Hexagonal CrMoP2 from first principles

CrMoP2 was derived from MoN (P63mc) by replacing N by P, then making a 2 + 2 superlattice of Mo and Cr (0001) planes.

How was it computed?
Structure relaxed by r2SCAN in our DFT code. Relaxed separately: the hybrid HSE06 (our DFT code) and PBEsol (VASP).

Computing times, on virtual CPUs of a shared AMD EPYC server
Method | k-points | One run
r2SCAN (our DFT code) | 14×14×3 | 63 s on 1 CPU
r2SCAN (VASP) | 14×14×3 | not given
PBEsol (VASP) | 14×14×3 | not given
r2SCAN+rVV10 (VASP) | 14×14×3 | not given
r2SCAN-L (VASP) | 14×14×3 | not given
HSE06 (our DFT code) | 13×13×3 | 85 s on 6 CPUs
HSEsol (our DFT code) | 13×13×3 | 73 s on 6 CPUs
RPA@r2SCAN (VASP) | n/a | not given
PBEsol+DMFT (w2dynamics) | 14×14×4 | not given
One run is the wall time to compute the 8-atom cell from scratch, at fixed geometry with those k-points, plus any analysis of its bands, orbitals and charges, which differs between methods. The RPA's time for a cell covers about twenty starts of its program, on the primitive cell and several k-meshes, which count as one run. DMFT's k-points and times are for primitive cells, which can have fewer atoms, and one run covers its bands and all the iterations of its loop.

The properties listed below are for a state with no moment on Cr. The formation energy's elemental references include orthorhombic P. HSE06 tends to make a metal's bands too wide and its moments too large, so a GGA is often nearer to measurement. The density of states is a broadened average over interpolated bands, and can be 20% or more from the value at the Fermi level itself.

What does the calculation predict?
Property | Method and value
Formation energy (eV/atom) | r2SCAN gives −0.518, HSE06 gives −0.377, PBEsol gives −0.642
Volume per atom (Å³) | r2SCAN gives 13.34, HSE06 gives 13.00, PBEsol gives 13.06
Bulk modulus (GPa) | HSE06 gives 229
Density of states within 0.4 eV of E_F (states/eV per atom) | r2SCAN gives 0.50, HSE06 gives 0.33, PBEsol gives 0.54

It has no band gap in r2SCAN, and the states at the Fermi level are mainly Cr d and Mo d. It has none in HSE06 or HSEsol either. Dynamical mean-field theory (PBEsol+DMFT in w2dynamics; U = 4.5 eV and J = 0.7 eV on Cr d; U = 3.2 eV and J = 0.53 eV on Mo d; a static U of 2 eV on P p) describes the paramagnet at 600 K. Such results depend on U and J, and some true Mott insulators stay metals. The paramagnet is a Fermi liquid. It has a mass enhancement of 1.3 and no large unscreened d moment.

What is known of its stability?
At 0 K, HSE06 finds no imaginary vibration at the zone centre. The RPA's numerical error is about 5 meV per atom in a crystal with a clear gap and 15 in one without, or at times three times that, so it doesn't resolve smaller differences. Its formation energies count from magnetic elements whose own energies can be 0.1 to 0.2 eV per atom off. In RPA@r2SCAN (VASP), at the r2SCAN geometry, this crystal's formation energy from the elements is −0.555 eV/atom.

Where are the atoms?
data_CrMoP2
_symmetry_space_group_name_H-M 'P-6m2'
_symmetry_Int_Tables_number 187
_cell_length_a 3.167
_cell_length_b 3.167
_cell_length_c 12.294
_cell_angle_alpha 90
_cell_angle_beta 90
_cell_angle_gamma 120
loop_
_atom_site_label
_atom_site_fract_x
_atom_site_fract_y
_atom_site_fract_z
P1 0.6667 0.3333 0.2349
P2 0.3333 0.6667 0
P3 0.3333 0.6667 0.5
Cr1 0 0 0.1185
Mo1 0 0 0.3682